Relaxed structures: Si3N4

A uniaxial stress strained Si3N4 along [111]. Positive strain is tensile. The atoms and the rest of the lattice relaxed, so that the only stress is the imposed one.

Si3N4 (I-43d), -2% uniaxial strain along [111], relaxed in PBEsol:
{"group": "R3c", "cell": {"a": 9.162, "c": 5.478}, "sites": [["N", "6a", 0, 0, 0.0615], ["N", "18b", 0.0202, 0.4801, 0.4793], ["Si", "18b", 0.0399, 0.2071, 0.0835]]}

Si3N4 (I-43d), -1% uniaxial strain along [111], relaxed in PBEsol:
{"group": "R3c", "cell": {"a": 9.145, "c": 5.534}, "sites": [["N", "6a", 0, 0, 0.0615], ["N", "18b", 0.0203, 0.4798, 0.4794], ["Si", "18b", 0.0408, 0.2078, 0.0834]]}

Si3N4 (I-43d), +1% uniaxial strain along [111], relaxed in PBEsol:
{"group": "R3c", "cell": {"a": 9.112, "c": 5.646}, "sites": [["N", "6a", 0, 0, 0.0615], ["N", "18b", 0.0207, 0.4791, 0.4796], ["Si", "18b", 0.0425, 0.2089, 0.0833]]}

Si3N4 (I-43d), +2% uniaxial strain along [111], relaxed in PBEsol:
{"group": "R3c", "cell": {"a": 9.095, "c": 5.702}, "sites": [["N", "6a", 0, 0, 0.0615], ["N", "18b", 0.021, 0.4788, 0.4796], ["Si", "18b", 0.0433, 0.2095, 0.0832]]}

Si3N4 (I-43d), +2% uniaxial strain along [111], other dimensions held, relaxed in PBEsol:
{"group": "R3c", "cell": {"a": 9.128, "c": 5.702}, "sites": [["N", "6a", 0, 0, 0.0623], ["N", "18b", 0.0211, 0.4787, 0.4794], ["Si", "18b", 0.043, 0.2093, 0.0832]]}
